Relaxed structures: CuZr

In CuZr, every Zr atom was replaced by Sc, Ti, Nb or Hf. Each began in the structure of CuZr, and the atoms and the lattice relaxed within its symmetry.

CuZr (Pm-3m), unstable to distortion according to a learned potential, relaxed in LDA (VASP):
{"group": "Pm-3m", "cell": {"a": 3.197}, "sites": [["Cu", "1a", 0, 0, 0], ["Zr", "1b", 0.5, 0.5, 0.5]]}

CuNb (Pm-3m), unstable to distortion according to a learned potential, relaxed in LDA (VASP):
{"group": "Pm-3m", "cell": {"a": 3.073}, "sites": [["Cu", "1a", 0, 0, 0], ["Nb", "1b", 0.5, 0.5, 0.5]]}

CuHf (Pm-3m), spin-polarized, relaxed in LDA (VASP):
{"group": "Pm-3m", "cell": {"a": 3.159}, "sites": [["Cu", "1a", 0, 0, 0], ["Hf", "1b", 0.5, 0.5, 0.5]]}

CuHf (Pm-3m), spin-polarized, relaxed in r2SCAN (VASP):
{"group": "Pm-3m", "cell": {"a": 3.212}, "sites": [["Cu", "1a", 0, 0, 0], ["Hf", "1b", 0.5, 0.5, 0.5]]}

CuTi (Pm-3m), held on the lattice of CuZr, spin-polarized, relaxed in PBEsol (GPAW):
{"group": "Pm-3m", "cell": {"a": 3.225}, "sites": [["Cu", "1a", 0, 0, 0], ["Ti", "1b", 0.5, 0.5, 0.5]]}

CuTi (Pm-3m), held on the lattice of CuZr, spin-polarized, relaxed in LDA (VASP):
{"group": "Pm-3m", "cell": {"a": 3.197}, "sites": [["Cu", "1a", 0, 0, 0], ["Ti", "1b", 0.5, 0.5, 0.5]]}
